Relaxed structures: CdZnO2

The crystal structure of CdZnO2 was changed from Cm (form 1) to Cm (form 2) or P3m1. The composition was held, and the atoms and the lattice relaxed within each structure's symmetry.

CdZnO2 (Cm), started as Cm (form 1), relaxed in r2SCAN (VASP):
{"group": "Cm", "cell": {"a": 10.999, "b": 6.835, "c": 8.101, "beta": 132.58}, "sites": [["Cd", "2a", 0.0778, 0.5, 0.1729], ["Cd", "2a", 0.1827, 0.5, 0.8457], ["Cd", "4b", 0.3274, 0.2499, 0.6577], ["O", "2a", 0.3745, 0, 0.1644], ["O", "2a", 0.4219, 0.5, 0.1969], ["O", "2a", 0.4825, 0, 0.8387], ["O", "2a", 0.49, 0.5, 0.857], ["O", "4b", 0.1232, 0.2301, 0.653], ["O", "4b", 0.231, 0.2369, 0.3178], ["Zn", "2a", 0.0944, 0, 0.1729], ["Zn", "2a", 0.1601, 0, 0.8352], ["Zn", "4b", 0.4158, 0.2533, 0.3297]]}

CdZnO2 (Cm), started as Cm (form 1), relaxed in PBEsol (VASP):
{"group": "Cm", "cell": {"a": 10.998, "b": 6.813, "c": 8.079, "beta": 132.67}, "sites": [["Cd", "2a", 0.318, 0.5, 0.1545], ["Cd", "2a", 0.4224, 0.5, 0.8271], ["Cd", "4b", 0.1729, 0.2505, 0.3422], ["O", "2a", 0.0094, 0.5, 0.1436], ["O", "2a", 0.0179, 0, 0.1619], ["O", "2a", 0.0785, 0.5, 0.8036], ["O", "2a", 0.1249, 0, 0.8351], ["O", "4b", 0.2691, 0.2369, 0.6824], ["O", "4b", 0.3759, 0.2304, 0.3466], ["Zn", "2a", 0.3392, 0, 0.1644], ["Zn", "2a", 0.4067, 0, 0.8277], ["Zn", "4b", 0.0842, 0.2531, 0.6698]]}

CdZnO2 (Cm), started as Cm (form 1), relaxed in WC (SIESTA):
{"group": "Cm", "cell": {"a": 10.921, "b": 6.822, "c": 8.079, "beta": 132.47}, "sites": [["Cd", "2a", 0.3146, 0.5, 0.1524], ["Cd", "2a", 0.4246, 0.5, 0.83], ["Cd", "4b", 0.1722, 0.2486, 0.3435], ["O", "2a", 0.0121, 0.5, 0.1453], ["O", "2a", 0.0165, 0, 0.1613], ["O", "2a", 0.0774, 0.5, 0.8015], ["O", "2a", 0.1264, 0, 0.8344], ["O", "4b", 0.2706, 0.238, 0.6833], ["O", "4b", 0.3758, 0.2306, 0.3455], ["Zn", "2a", 0.3396, 0, 0.1645], ["Zn", "2a", 0.4062, 0, 0.829], ["Zn", "4b", 0.0834, 0.2535, 0.6684]]}

CdZnO2 (Cm), started as Cm (form 2), relaxed in PBEsol (VASP):
{"group": "Cm", "cell": {"a": 12.38, "b": 3.394, "c": 5.982, "beta": 117.79}, "sites": [["Cd", "2a", 0.2583, 0.5, 0.4291], ["Cd", "2a", 0.4927, 0.5, 0.3273], ["O", "2a", 0.0598, 0, 0.7406], ["O", "2a", 0.0607, 0.5, 0.2058], ["O", "2a", 0.2926, 0.5, 0.1], ["O", "2a", 0.3246, 0, 0.6872], ["Zn", "2a", 0.007, 0.5, 0.8437], ["Zn", "2a", 0.2436, 0, 0.9058]]}

CdZnO2 (Cm), started as Cm (form 2), relaxed in WC (SIESTA):
{"group": "Cm", "cell": {"a": 12.355, "b": 3.408, "c": 5.973, "beta": 118.18}, "sites": [["Cd", "2a", 0.2603, 0.5, 0.4341], ["Cd", "2a", 0.492, 0.5, 0.3216], ["O", "2a", 0.0581, 0, 0.7367], ["O", "2a", 0.0618, 0.5, 0.2075], ["O", "2a", 0.2906, 0.5, 0.0994], ["O", "2a", 0.3253, 0, 0.6906], ["Zn", "2a", 0.0087, 0.5, 0.8442], ["Zn", "2a", 0.2426, 0, 0.9053]]}

CdZnO2 (P3m1), relaxed in r2SCAN (VASP):
{"group": "P3m1", "cell": {"a": 3.39, "c": 5.648}, "sites": [["Cd", "1c", "2/3", "1/3", 0.4889], ["O", "1a", 0, 0, 0.6528], ["O", "1c", "2/3", "1/3", 0.0981], ["Zn", "1a", 0, 0, 0.9962]]}

CdZnO2 (P3m1), relaxed in WC (SIESTA):
{"group": "P3m1", "cell": {"a": 3.386, "c": 5.607}, "sites": [["Cd", "1c", "2/3", "1/3", 0.4893], ["O", "1a", 0, 0, 0.6513], ["O", "1c", "2/3", "1/3", 0.0978], ["Zn", "1a", 0, 0, 0.9975]]}
